Relaxed structures: Cd4HgO5

Biaxial strain was applied to Cd4HgO5 in the (001) plane. Positive strain is tensile. Indices refer to the conventional cell of the ordered crystal (C2/m). On the cubic axes of the simpler crystal in which Cd and Hg aren't told apart, (001) is of the type {311}. The atoms and the rest of the lattice relaxed, so that the only stress is the imposed one.

Cd4HgO5 (C2/m), relaxed in r2SCAN (VASP):
{"group": "C2/m", "cell": {"a": 11.166, "b": 3.362, "c": 8.248, "beta": 119.71}, "sites": [["Cd", "4i", 0.0976, 0.5, 0.3988], ["Cd", "4i", 0.2023, 0, 0.7982], ["Hg", "2a", 0, 0, 0], ["O", "2c", 0, 0, 0.5], ["O", "4i", 0.1053, 0.5, 0.8942], ["O", "4i", 0.2021, 0, 0.3062]]}

Cd4HgO5 (C2/m), relaxed in PBEsol (VASP):
{"group": "C2/m", "cell": {"a": 11.121, "b": 3.347, "c": 8.216, "beta": 119.68}, "sites": [["Cd", "4i", 0.0976, 0.5, 0.3987], ["Cd", "4i", 0.2023, 0, 0.7982], ["Hg", "2a", 0, 0, 0], ["O", "2c", 0, 0, 0.5], ["O", "4i", 0.1051, 0.5, 0.8945], ["O", "4i", 0.202, 0, 0.3061]]}

Cd4HgO5 (C2/m), +1.2% biaxial strain in the (001) plane, relaxed in r2SCAN (VASP):
{"group": "C2/m", "cell": {"a": 11.3, "b": 3.402, "c": 8.202, "beta": 120.49}, "sites": [["Cd", "4i", 0.0974, 0.5, 0.3987], ["Cd", "4i", 0.2022, 0, 0.7988], ["Hg", "2a", 0, 0, 0], ["O", "2c", 0, 0, 0.5], ["O", "4i", 0.1059, 0.5, 0.8935], ["O", "4i", 0.2008, 0, 0.305]]}

Cd4HgO5 (C2/m), +1.2% biaxial strain in the (001) plane, relaxed in PBEsol (VASP):
{"group": "C2/m", "cell": {"a": 11.255, "b": 3.387, "c": 8.163, "beta": 120.42}, "sites": [["Cd", "4i", 0.0974, 0.5, 0.3986], ["Cd", "4i", 0.2022, 0, 0.7986], ["Hg", "2a", 0, 0, 0], ["O", "2c", 0, 0, 0.5], ["O", "4i", 0.1058, 0.5, 0.8939], ["O", "4i", 0.2008, 0, 0.305]]}

Cd4HgO5 (C2/m), +2.4% biaxial strain in the (001) plane, relaxed in r2SCAN (VASP):
{"group": "C2/m", "cell": {"a": 11.434, "b": 3.443, "c": 8.173, "beta": 121.37}, "sites": [["Cd", "4i", 0.0971, 0.5, 0.3989], ["Cd", "4i", 0.2022, 0, 0.7995], ["Hg", "2a", 0, 0, 0], ["O", "2c", 0, 0, 0.5], ["O", "4i", 0.1068, 0.5, 0.8924], ["O", "4i", 0.1992, 0, 0.3037]]}

Cd4HgO5 (C2/m), +2.4% biaxial strain in the (001) plane, relaxed in PBEsol (VASP):
{"group": "C2/m", "cell": {"a": 11.388, "b": 3.428, "c": 8.126, "beta": 121.23}, "sites": [["Cd", "4i", 0.0972, 0.5, 0.3987], ["Cd", "4i", 0.2021, 0, 0.7992], ["Hg", "2a", 0, 0, 0], ["O", "2c", 0, 0, 0.5], ["O", "4i", 0.1066, 0.5, 0.893], ["O", "4i", 0.1993, 0, 0.3038]]}

Cd4HgO5 (C2/m), +3.6% biaxial strain in the (001) plane, relaxed in r2SCAN (VASP):
{"group": "C2/m", "cell": {"a": 11.569, "b": 3.483, "c": 8.163, "beta": 122.36}, "sites": [["Cd", "4i", 0.0968, 0.5, 0.3993], ["Cd", "4i", 0.202, 0, 0.8003], ["Hg", "2a", 0, 0, 0], ["O", "2c", 0, 0, 0.5], ["O", "4i", 0.108, 0.5, 0.8908], ["O", "4i", 0.1969, 0, 0.3023]]}

Cd4HgO5 (C2/m), +3.6% biaxial strain in the (001) plane, relaxed in PBEsol (VASP):
{"group": "C2/m", "cell": {"a": 11.522, "b": 3.468, "c": 8.108, "beta": 122.16}, "sites": [["Cd", "4i", 0.0969, 0.5, 0.399], ["Cd", "4i", 0.2019, 0, 0.7999], ["Hg", "2a", 0, 0, 0], ["O", "2c", 0, 0, 0.5], ["O", "4i", 0.1077, 0.5, 0.8915], ["O", "4i", 0.1972, 0, 0.3025]]}

Cd4HgO5 (C2/m), +3.6% biaxial strain in the (001) plane, other dimensions held, relaxed in r2SCAN (VASP):
{"group": "C2/m", "cell": {"a": 11.568, "b": 3.483, "c": 8.322, "beta": 120.58}, "sites": [["Cd", "4i", 0.0972, 0.5, 0.3988], ["Cd", "4i", 0.2018, 0, 0.7996], ["Hg", "2a", 0, 0, 0], ["O", "2c", 0, 0, 0.5], ["O", "4i", 0.1064, 0.5, 0.8925], ["O", "4i", 0.1995, 0, 0.3035]]}

Cd4HgO5 (C2/m), +3.6% biaxial strain in the (001) plane, other dimensions held, relaxed in PBEsol (VASP):
{"group": "C2/m", "cell": {"a": 11.522, "b": 3.468, "c": 8.29, "beta": 120.56}, "sites": [["Cd", "4i", 0.0973, 0.5, 0.3987], ["Cd", "4i", 0.2018, 0, 0.7995], ["Hg", "2a", 0, 0, 0], ["O", "2c", 0, 0, 0.5], ["O", "4i", 0.1062, 0.5, 0.8929], ["O", "4i", 0.1994, 0, 0.3033]]}
